Computed properties of SrCa3SiGe (P1)

This crystal was derived from SrCa3Ge2 (Pmc21) by replacing 50% of the Ge by Si in an ordered pattern, then rearranging the Si and Ge atoms into a pattern of space group P1.

Method
We optimised the atoms and lattice with plane-wave r2SCAN in VASP. We then ran the hybrid HSE06 (VASP) on the result.

Computing times, on virtual CPUs of a shared AMD EPYC server
Method | k-points | One run
r2SCAN (VASP) | 3×3×3 | not given
r2SCAN (GPAW) | 3×3×3 | 21 min on 8 CPUs
HSE06 (VASP) | 2×2×2 | not given
One run is the wall time to compute the 24-atom cell from scratch, at fixed geometry with those k-points, plus any analysis of its bands, orbitals and charges, which differs between methods.

Structure
The crystal is triclinic (P1). Its primitive cell in extended XYZ format, in Å:
24
Lattice="-4.8885 0.0019 -7.9015 4.8886 0.0021 -7.9015 4.8883 -9.0612 0.0039" pbc="T T T"
Ca 4.889 -6.075 -10.81
Ca 4.888 -6.075 -2.917
Ca 0.003 -2.982 -6.865
Ca 4.885 -2.99 -6.866
Ca 2.44 -7.434 -5.277
Ca 2.448 -7.429 -13.179
Ca -2.445 -1.629 -9.23
Ca 2.445 -1.631 -9.234
Ca 7.342 -5.203 -8.231
Ca 2.434 -5.209 -8.231
Ca 2.434 -3.861 -4.289
Ca 2.454 -3.863 -12.188
Si 0 -5.827 -5.969
Si 7.334 -7.715 -10.107
Si 2.443 -7.716 -10.108
Si 2.445 -1.344 -6.161
Ge 4.888 -5.834 -5.976
Ge 4.89 -3.229 -9.93
Ge -0.001 -3.232 -9.924
Ge -2.446 -1.346 -6.155
Sr -0.005 -8.421 -7.898
Sr 4.894 -8.422 -7.9
Sr 0.004 -0.631 -3.947
Sr -0.004 -0.638 -11.849

Stability
At 0 K, the machine-learned potential MACE-MPA-0+D3(BJ) finds no imaginary vibration at the zone centre.

Properties
Method | Band gap (eV) | Formation energy (eV/atom) | Volume per atom (Å³) | Harmonic-mean electron mass (m_e)
r2SCAN | 0.66 | −0.626 | 29.17 | 0.252
HSE06 | 0.82 | n/a | n/a | n/a

In r2SCAN the gap is direct in this ordered cell; the valence edge is mainly Ge p, Ca d and Si p; the conduction edge is mainly Ca d and Sr d. PBEsol in the program VASP disagrees on the band gap, giving 0.32 eV.